Relaxed structures: TaW3S5Se3

In TaW3S5Se3, one W atom in 6 (next to 2 S and 4 Se) was replaced by V or Mo. All runs used one cell of 24 atoms, in which the atoms and the lattice relaxed.

TaW3S5Se3 (Pm), relaxed in HSE06+D3(BJ):
{"group": "Pm", "cell": {"a": 5.55, "b": 3.207, "c": 12.102, "beta": 90.44}, "sites": [["S", "1a", 0.3369, 0, 0.1176], ["S", "1a", 0.3404, 0, 0.3795], ["S", "1a", 0.6644, 0, 0.8785], ["S", "1b", 0.1615, 0.5, 0.6271], ["S", "1b", 0.1665, 0.5, 0.8811], ["Se", "1a", 0.6603, 0, 0.6146], ["Se", "1b", 0.8316, 0.5, 0.1113], ["Se", "1b", 0.837, 0.5, 0.3856], ["Ta", "1b", 0.1833, 0.5, 0.2483], ["W", "1a", 0.3269, 0, 0.7538], ["W", "1a", 0.6582, 0, 0.2486], ["W", "1b", 0.833, 0.5, 0.7539]]}

V substituting for W (next to 2 S and 4 Se) in TaW3S5Se3 (Pm), 1 in 6, relaxed in r2SCAN+D3(BJ):
24
Lattice="-5.6367 3.2601 -0.0151 5.6367 3.2601 0.0151 -0.0368 -3.2601 -12.5477" pbc="T T T"
Se 0.929 -1.602 -11.053
Se 0.929 1.602 -11.053
S -1.925 0 -11.015
S 3.671 0 -10.997
Ta -1.077 -1.65 -9.438
W -3.728 0 -9.443
V 1.937 0 -9.427
Ta -1.077 1.65 -9.438
S -1.93 0 -7.861
S -1.97 3.26 -7.863
Se 0.917 1.602 -7.81
Se -4.719 1.658 -7.825
Se 1.893 0 -4.767
Se 1.891 3.26 -4.77
S -0.93 1.631 -4.617
S 4.707 1.629 -4.602
W 0.928 1.63 -3.083
W -1.853 3.26 -3.089
W 3.783 3.26 -3.076
W 0.928 4.89 -3.083
S -3.752 3.26 -1.59
S 1.885 3.26 -1.577
S -0.941 1.629 -1.547
S -0.941 4.891 -1.547

V substituting for W (next to 2 S and 4 Se) in TaW3S5Se3 (Pm), 1 in 6, relaxed in rVV10:
24
Lattice="-5.7201 3.3077 -0.0209 5.7201 3.3077 0.0209 -0.0499 -3.3077 -12.6506" pbc="T T T"
Se 0.929 -1.624 -11.167
Se 0.929 1.624 -11.167
S -1.968 0 -11.115
S 3.713 0 -11.093
Ta -1.101 -1.675 -9.518
W -3.808 0 -9.525
V 1.944 0 -9.504
Ta -1.101 1.675 -9.518
S -1.976 0 -7.922
Se 0.913 1.624 -7.851
Se -4.807 1.683 -7.872
S -2.014 3.308 -7.923
Se 1.926 0 -4.822
Se 1.925 3.308 -4.825
S -0.939 1.655 -4.664
S 4.781 1.653 -4.643
W 0.944 1.654 -3.104
W -1.877 3.308 -3.112
W 3.843 3.308 -3.094
W 0.944 4.961 -3.104
S -3.806 3.308 -1.595
S 1.915 3.308 -1.577
S -0.954 1.653 -1.546
S -0.954 4.963 -1.546

V substituting for W (next to 2 S and 4 Se) in TaW3S5Se3 (Pm), 1 in 6, relaxed in HSE06+D3(BJ):
24
Lattice="-5.5476 3.208 -0.0124 5.5476 3.208 0.0124 -0.0315 -3.208 -12.0637" pbc="T T T"
Se 0.925 -1.569 -10.677
S -1.89 0 -10.652
Se 0.925 1.569 -10.677
S 3.612 0 -10.639
Ta -1.062 -1.626 -9.07
W -3.661 0 -9.073
V 1.928 0 -9.059
Ta -1.062 1.626 -9.07
S -1.893 0 -7.486
Se -4.634 1.639 -7.465
Se 0.913 1.569 -7.452
S -1.936 3.208 -7.486
Se 1.858 3.208 -4.653
Se 1.861 0 -4.648
S -0.917 1.605 -4.505
S 4.63 1.603 -4.492
W 0.913 1.604 -2.967
W -1.827 3.208 -2.972
W 3.72 3.208 -2.963
W 0.913 4.812 -2.967
S -3.694 3.208 -1.467
S 1.855 3.208 -1.459
S -0.928 1.602 -1.432
S -0.928 4.813 -1.432

Mo substituting for W (next to 2 S and 4 Se) in TaW3S5Se3 (Pm), 1 in 6, relaxed in r2SCAN+D3(BJ):
24
Lattice="-5.6409 3.2586 -0.0205 5.6409 3.2586 0.0205 -0.0484 -3.2586 -12.583" pbc="T T T"
Se 0.904 -1.633 -11.118
Se 0.904 1.633 -11.118
S -1.946 0 -11.045
S 3.699 0 -11.016
Ta -1.066 -1.625 -9.465
W -3.756 0 -9.472
Mo 1.875 0 -9.452
Ta -1.066 1.625 -9.465
S -1.955 0 -7.887
S -1.95 3.259 -7.895
Se -4.752 1.625 -7.815
Se 0.889 1.633 -7.795
Se 1.899 0 -4.776
Se 1.899 3.259 -4.775
S -0.927 1.629 -4.628
S 4.714 1.629 -4.607
W 0.931 1.629 -3.092
W -1.852 3.259 -3.101
W 3.789 3.259 -3.08
W 0.931 4.888 -3.092
S -0.941 1.629 -1.558
S -3.752 3.259 -1.604
S 1.888 3.259 -1.583
S -0.941 4.888 -1.558

Mo substituting for W (next to 2 S and 4 Se) in TaW3S5Se3 (Pm), 1 in 6, relaxed in rVV10:
24
Lattice="-5.7228 3.3058 -0.0278 5.7228 3.3058 0.0278 -0.065 -3.3058 -12.6884" pbc="T T T"
Se 0.902 -1.653 -11.234
Se 0.902 1.653 -11.234
S -1.99 0 -11.142
S 3.738 0 -11.12
W -3.84 0 -9.558
Ta -1.094 -1.659 -9.547
Mo 1.889 0 -9.529
Ta -1.094 1.659 -9.547
S -2.002 0 -7.956
Se -4.841 1.653 -7.865
S -1.996 3.306 -7.949
Se 0.882 1.653 -7.838
Se 1.93 0 -4.831
Se 1.93 3.306 -4.831
S -0.938 1.653 -4.675
S 4.785 1.653 -4.648
W 0.945 1.653 -3.113
W -1.877 3.306 -3.126
W 3.846 3.306 -3.098
W 0.945 4.959 -3.113
S -0.956 1.653 -1.557
S -3.807 3.306 -1.61
S 1.915 3.306 -1.582
S -0.956 4.959 -1.557

Mo substituting for W (next to 2 S and 4 Se) in TaW3S5Se3 (Pm), 1 in 6, relaxed in HSE06+D3(BJ):
24
Lattice="-5.5498 3.2043 -0.0178 5.5498 3.2043 0.0178 -0.0434 -3.2043 -12.1147" pbc="T T T"
Se 0.898 -1.619 -10.76
Se 0.898 1.619 -10.76
S -1.907 0 -10.729
S 3.635 0 -10.639
Ta -1.046 -1.554 -9.11
W -3.659 0 -9.115
Mo 1.816 0 -9.097
Ta -1.046 1.554 -9.11
S -1.92 3.204 -7.563
S -1.912 0 -7.49
Se -4.667 1.586 -7.462
Se 0.882 1.618 -7.444
Se 1.867 0 -4.662
Se 1.868 3.204 -4.66
S -0.913 1.601 -4.519
S 4.637 1.603 -4.502
W 0.917 1.602 -2.978
W -1.824 3.204 -2.989
W 3.725 3.204 -2.969
W 0.917 4.807 -2.978
S -3.689 3.204 -1.485
S 1.858 3.204 -1.466
S -0.927 1.603 -1.444
S -0.927 4.806 -1.444
